Computed properties of In4BiAs2Sb (P-4m2)

In4BiAs2Sb was modelled from In4PAs2Sb (P-4m2; itself made from In2PAs by substitution) by replacing P by Bi.

r2SCAN: meta-GGA DFT (VASP), gave the structure
PBEsol: plane-wave DFT (Quantum ESPRESSO), relaxed for itself
MACE-MPA-0: machine-learned potential, relaxed for itself
TM: meta-GGA DFT (VASP), relaxed for itself

Computing times, on virtual CPUs of a shared Intel Xeon server
Method | k-points | One run
r2SCAN (VASP) | 6×6×2 | not given
r2SCAN (GPAW) | 6×6×2 | 8.6 min on 8 CPUs
PBEsol (Quantum ESPRESSO) | 6×6×2 | not given
r2SCAN+D3(BJ) (VASP) | 6×6×2 | not given
TM (VASP) | 6×6×2 | not given
HSE06 (VASP) | 5×5×2 | not given
MACE-MPA-0 | n/a | under 1 s on 1 CPU
One run is the wall time to compute the 8-atom cell from scratch, at fixed geometry with those k-points, plus any analysis of its bands, orbitals and charges, which differs between methods. Semilocal runs correct the energies, forces and stresses of HSE06 (VASP) for a coarse k-mesh, and a single run's time leaves them out.

TM is Tao and Mo's meta-GGA, which comes from an expansion of the density matrix.

The crystal is tetragonal (P-4m2). Its primitive cell in fractional coordinates:
a, b, c = 4.514, 4.514, 12.789 Å; α, β, γ = 90°, 90°, 90°
Bi 0 0 0
As 0.5 0.5 0.2537
As 0.5 0.5 0.7463
In 0 0.5 0.6313
In 0.5 0 0.3687
In 0 0.5 0.1389
In 0.5 0 0.8611
Sb 0 0 0.5

At 0 K, MACE-MPA-0 finds no imaginary vibration in a supercell of 32 atoms.

Method | Formation energy (eV/atom) | Volume per atom (Å³) | Bulk modulus (GPa)
r2SCAN | −0.240 | 32.57 | n/a
PBEsol | −0.066 | 32.12 | n/a
MACE-MPA-0 | −0.124 | 33.83 | 43
TM | −0.026 | 31.90 | n/a

It has no band gap in r2SCAN. It has none in HSE06 either. The hybrid r2SCAN0 in the program VASP has no result, as it failed a test of convergence.